Relaxed structures: SnSi2C3

In SnSi2C3, every Sn atom was replaced by Ge or Pb. Each began in the structure of SnSi2C3, and the atoms and the lattice relaxed within its symmetry.

SnSi2C3 (P63mc), relaxed in PBEsol (VASP):
{"group": "P6_3mc", "cell": {"a": 3.237, "c": 16.027}, "sites": [["C", "2a", 0, 0, 0.3884], ["C", "2b", "1/3", "2/3", 0.042], ["C", "2b", "1/3", "2/3", 0.696], ["Si", "2a", 0, 0, 0.0041], ["Si", "2b", "1/3", "2/3", 0.1598], ["Sn", "2b", "1/3", "2/3", 0.8328]]}

GeSi2C3 (P63mc), relaxed in r2SCAN (VASP):
{"group": "P6_3mc", "cell": {"a": 3.127, "c": 15.378}, "sites": [["C", "2a", 0, 0, 0.3788], ["C", "2b", "1/3", "2/3", 0.0416], ["C", "2b", "1/3", "2/3", 0.7038], ["Ge", "2b", "1/3", "2/3", 0.8332], ["Si", "2a", 0, 0, 0.0012], ["Si", "2b", "1/3", "2/3", 0.1644]]}

PbSi2C3 (P63mc), relaxed in r2SCAN (VASP):
{"group": "P6_3mc", "cell": {"a": 3.281, "c": 16.42}, "sites": [["C", "2a", 0, 0, 0.3939], ["C", "2b", "1/3", "2/3", 0.0428], ["C", "2b", "1/3", "2/3", 0.6915], ["Pb", "2b", "1/3", "2/3", 0.832], ["Si", "2a", 0, 0, 0.0055], ["Si", "2b", "1/3", "2/3", 0.1574]]}

GeSi2C3 (P63mc), held on the lattice of SnSi2C3, relaxed in r2SCAN (VASP):
{"group": "P6_3mc", "cell": {"a": 3.242, "c": 16.042}, "sites": [["C", "2a", 0, 0, 0.379], ["C", "2b", "1/3", "2/3", 0.0416], ["C", "2b", "1/3", "2/3", 0.7036], ["Ge", "2b", "1/3", "2/3", 0.8337], ["Si", "2a", 0, 0, 0.001], ["Si", "2b", "1/3", "2/3", 0.1642]]}

GeSi2C3 (P63mc), held on the lattice of SnSi2C3, relaxed in PBEsol (VASP):
{"group": "P6_3mc", "cell": {"a": 3.237, "c": 16.027}, "sites": [["C", "2a", 0, 0, 0.3788], ["C", "2b", "1/3", "2/3", 0.0416], ["C", "2b", "1/3", "2/3", 0.7038], ["Ge", "2b", "1/3", "2/3", 0.8336], ["Si", "2a", 0, 0, 0.001], ["Si", "2b", "1/3", "2/3", 0.1643]]}
